Relaxed structures: Sr4MgIn3

In Sr4MgIn3, a fraction x of the Sr atoms was replaced by Ca. Every composition used one cell of 8 atoms with 4 of these sites, and the atoms and the lattice relaxed.

Sr4MgIn3 (R-3m), relaxed in PBEsol:
{"group": "R-3m", "cell": {"a": 5.687, "c": 27.878}, "sites": [["In", "3b", 0, 0, 0.5], ["In", "6c", 0, 0, 0.2528], ["Mg", "3a", 0, 0, 0], ["Sr", "6c", 0, 0, 0.1271], ["Sr", "6c", 0, 0, 0.3773]]}

Sr4MgIn3 (R-3m), relaxed in HSE12s+SOC:
{"group": "R-3m", "cell": {"a": 5.795, "c": 28.413}, "sites": [["In", "3b", 0, 0, 0.5], ["In", "6c", 0, 0, 0.2529], ["Mg", "3a", 0, 0, 0], ["Sr", "6c", 0, 0, 0.127], ["Sr", "6c", 0, 0, 0.3772]]}

Sr4MgIn3 (R-3m), relaxed in HSE06:
{"group": "R-3m", "cell": {"a": 5.788, "c": 28.376}, "sites": [["In", "3b", 0, 0, 0.5], ["In", "6c", 0, 0, 0.2529], ["Mg", "3a", 0, 0, 0], ["Sr", "6c", 0, 0, 0.1269], ["Sr", "6c", 0, 0, 0.3771]]}

Sr3CaMgIn3 (R3m), relaxed in PBEsol:
{"group": "R3m", "cell": {"a": 5.614, "c": 27.559}, "sites": [["Ca", "3a", 0, 0, 0.8725], ["In", "3a", 0, 0, 0.2516], ["In", "3a", 0, 0, 0.5013], ["In", "3a", 0, 0, 0.7492], ["Mg", "3a", 0, 0, 0.998], ["Sr", "3a", 0, 0, 0.1278], ["Sr", "3a", 0, 0, 0.3773], ["Sr", "3a", 0, 0, 0.6224]]}

Sr2Ca2MgIn3 (R3m), relaxed in PBEsol:
{"group": "R3m", "cell": {"a": 5.542, "c": 27.166}, "sites": [["Ca", "3a", 0, 0, 0.3774], ["Ca", "3a", 0, 0, 0.8729], ["In", "3a", 0, 0, 0.2533], ["In", "3a", 0, 0, 0.4999], ["In", "3a", 0, 0, 0.7468], ["Mg", "3a", 0, 0, 0], ["Sr", "3a", 0, 0, 0.1271], ["Sr", "3a", 0, 0, 0.6227]]}

Sr2Ca2MgIn3 (R3m), relaxed in HSE12s+SOC:
{"group": "R3m", "cell": {"a": 5.645, "c": 27.688}, "sites": [["Ca", "3a", 0, 0, 0.1269], ["Ca", "3a", 0, 0, 0.6228], ["In", "3a", 0, 0, 0.2534], ["In", "3a", 0, 0, 0.4999], ["In", "3a", 0, 0, 0.7468], ["Mg", "3a", 0, 0, 0], ["Sr", "3a", 0, 0, 0.3771], ["Sr", "3a", 0, 0, 0.8731]]}

Sr2Ca2MgIn3 (R3m), relaxed in HSE06:
{"group": "R3m", "cell": {"a": 5.636, "c": 27.64}, "sites": [["Ca", "3a", 0, 0, 0.1269], ["Ca", "3a", 0, 0, 0.6228], ["In", "3a", 0, 0, 0.2533], ["In", "3a", 0, 0, 0.4999], ["In", "3a", 0, 0, 0.7468], ["Mg", "3a", 0, 0, 0], ["Sr", "3a", 0, 0, 0.3771], ["Sr", "3a", 0, 0, 0.8731]]}

SrCa3MgIn3 (R3m), relaxed in PBEsol:
{"group": "R3m", "cell": {"a": 5.466, "c": 26.836}, "sites": [["Ca", "3a", 0, 0, 0.3772], ["Ca", "3a", 0, 0, 0.6227], ["Ca", "3a", 0, 0, 0.8735], ["In", "3a", 0, 0, 0.255], ["In", "3a", 0, 0, 0.5023], ["In", "3a", 0, 0, 0.744], ["Mg", "3a", 0, 0, 0.9987], ["Sr", "3a", 0, 0, 0.1267]]}

Ca4MgIn3 (R-3m), relaxed in HSE12s+SOC:
{"group": "R-3m", "cell": {"a": 5.492, "c": 26.943}, "sites": [["Ca", "6c", 0, 0, 0.1269], ["Ca", "6c", 0, 0, 0.3772], ["In", "3b", 0, 0, 0.5], ["In", "6c", 0, 0, 0.2536], ["Mg", "3a", 0, 0, 0]]}
